Cubic Al2LiGe from first principles

This crystal was derived from Mg2CuGe (F-43m; itself made from Li2ZnGe by substitution) by replacing Cu by Li, then replacing Mg by Cd, then replacing Cd by Al.

Method
The geometry is from r2SCAN (VASP, 520 eV cutoff) under symmetry constraints. Values from PBE (GPAW), the machine-learned potential PET-MAD-S 1.6 and SCAN (VASP) follow a separate relaxation.

Computing times, on virtual CPUs of a shared server
Method | k-points | One run
r2SCAN (VASP) | 10×10×10 | not given
r2SCAN (GPAW) | 10×10×10 | 49 s on 2 CPUs
PBE (GPAW) | 10×10×10 | 16 s on 2 CPUs
SCAN (VASP) | 10×10×10 | not given
PET-MAD-S 1.6 | n/a | under 1 s on 1 CPU
One run is the wall time to compute the 4-atom cell from scratch, at fixed geometry with those k-points, plus any analysis of its bands, orbitals and charges, which differs between methods.

A machine-learned potential finds that this structure, once disturbed, distorts and gains at least 84 meV per atom. The density of states is a broadened average over interpolated bands, and can be 20% or more from the value at the Fermi level itself. The Fermi velocity is from interpolated bands, which at times puts it 10 to 20% too low.

Structure
The crystal is cubic (F-43m). Its primitive cell in POSCAR format:
Al2LiGe
1.0
0 3.2104 3.2104
3.2104 0 3.2104
3.2104 3.2104 0
Al Li Ge
2 1 1
Direct
0.75 0.75 0.75
0 0 0
0.25 0.25 0.25
0.5 0.5 0.5

Properties
Method | Formation energy (eV/atom) | Volume per atom (Å³) | Density of states at E_F (states/eV per atom) | Mean Fermi velocity (10⁵ m/s)
r2SCAN | 0.064 | 16.54 | 0.53 | 9.0
PBE | 0.013 | 17.15 | 0.61 | 8.0
PET-MAD-S 1.6 | 0.059 | 16.43 | n/a | n/a
SCAN | −0.007 | 16.59 | 0.57 | 8.4

It has no band gap in r2SCAN. With 13×13×13 k-points in place of 10×10×10, r2SCAN gives a density of states at E_F of 0.43 states/eV per atom and a mean Fermi velocity of 10.7 × 10⁵ m/s.

Stability
At 0 K, PET-MAD-S 1.6 finds it unstable against strain. In r2SCAN it is unstable against its elements.